Relaxed structures: AuAg2Sn

One point defect at a time was put into AuAg2Sn: Ag vacancy; Au-on-Ag antisite; Ag-on-Au antisite. The perfect cell has 32 atoms. Its lattice was held, and the atoms relaxed.

A neutral Ag vacancy in AuAg2Sn (P4/mmm), 32-atom cell, relaxed in r2SCAN:
{"group": "Fmmm", "cell": {"a": 8.766, "b": 16.594, "c": 16.594}, "sites": [["Ag", "4a", 0, 0, 0], ["Ag", "8c", 0, 0.25, 0.25], ["Ag", "8h", 0, 0.2493, 0.5], ["Ag", "8i", 0, 0, 0.2484], ["Ag", "16m", 0, 0.1225, 0.3785], ["Ag", "16m", 0, 0.1242, 0.1258], ["Au", "16k", 0.25, 0.1236, 0.25], ["Au", "16o", 0.2494, 0.1254, 0], ["Sn", "16j", 0.25, 0.25, 0.1253], ["Sn", "16n", 0.2422, 0, 0.3793]]}

A neutral Ag vacancy in AuAg2Sn (P4/mmm), 32-atom cell, relaxed in PBEsol:
{"group": "Fmmm", "cell": {"a": 8.576, "b": 16.502, "c": 16.502}, "sites": [["Ag", "4a", 0, 0, 0], ["Ag", "8c", 0, 0.25, 0.25], ["Ag", "8h", 0, 0.2492, 0.5], ["Ag", "8i", 0, 0, 0.2479], ["Ag", "16m", 0, 0.1236, 0.3775], ["Ag", "16m", 0, 0.1241, 0.1255], ["Au", "16k", 0.25, 0.1231, 0.25], ["Au", "16o", 0.2492, 0.1257, 0], ["Sn", "16j", 0.25, 0.25, 0.1257], ["Sn", "16n", 0.2407, 0, 0.3798]]}

A neutral Au-on-Ag antisite in AuAg2Sn (P4/mmm), 32-atom cell, relaxed in r2SCAN:
{"group": "Fmmm", "cell": {"a": 8.766, "b": 16.594, "c": 16.594}, "sites": [["Ag", "4a", 0, 0, 0], ["Ag", "8c", 0, 0.25, 0.25], ["Ag", "8h", 0, 0.2492, 0], ["Ag", "8i", 0, 0, 0.2509], ["Ag", "16m", 0, 0.1244, 0.1257], ["Ag", "16m", 0, 0.1261, 0.375], ["Au", "4b", 0, 0, 0.5], ["Au", "16k", 0.25, 0.1242, 0.25], ["Au", "16o", 0.2476, 0.1265, 0], ["Sn", "16j", 0.25, 0.25, 0.1254], ["Sn", "16n", 0.2483, 0, 0.3765]]}

A neutral Au-on-Ag antisite in AuAg2Sn (P4/mmm), 32-atom cell, relaxed in PBEsol:
{"group": "Fmmm", "cell": {"a": 8.576, "b": 16.502, "c": 16.502}, "sites": [["Ag", "4a", 0, 0, 0], ["Ag", "8c", 0, 0.25, 0.25], ["Ag", "8h", 0, 0.2493, 0], ["Ag", "8i", 0, 0, 0.2508], ["Ag", "16m", 0, 0.1246, 0.1255], ["Ag", "16m", 0, 0.1258, 0.3749], ["Au", "4b", 0, 0, 0.5], ["Au", "16k", 0.25, 0.1245, 0.25], ["Au", "16o", 0.2486, 0.1261, 0], ["Sn", "16j", 0.25, 0.25, 0.1253], ["Sn", "16n", 0.2492, 0, 0.3758]]}

A neutral Ag-on-Au antisite in AuAg2Sn (P4/mmm), 32-atom cell, relaxed in r2SCAN:
{"group": "I4/mmm", "cell": {"a": 11.734, "c": 8.766}, "sites": [["Ag", "2a", 0, 0, 0], ["Ag", "16k", 0.1253, 0.3747, 0.25], ["Ag", "16m", 0.1244, 0.1244, 0.247], ["Au", "2b", 0, 0, 0.5], ["Au", "4c", 0, 0.5, 0], ["Au", "8h", 0.2488, 0.2488, 0.5], ["Sn", "8i", 0, 0.2534, 0], ["Sn", "8j", 0, 0.2495, 0.5]]}

A neutral Ag-on-Au antisite in AuAg2Sn (P4/mmm), 32-atom cell, relaxed in PBEsol:
{"group": "I4/mmm", "cell": {"a": 11.669, "c": 8.576}, "sites": [["Ag", "2a", 0, 0, 0], ["Ag", "16k", 0.1252, 0.3748, 0.25], ["Ag", "16m", 0.1246, 0.1246, 0.2479], ["Au", "2b", 0, 0, 0.5], ["Au", "4c", 0, 0.5, 0], ["Au", "8h", 0.2491, 0.2491, 0.5], ["Sn", "8i", 0, 0.252, 0], ["Sn", "8j", 0, 0.2497, 0.5]]}
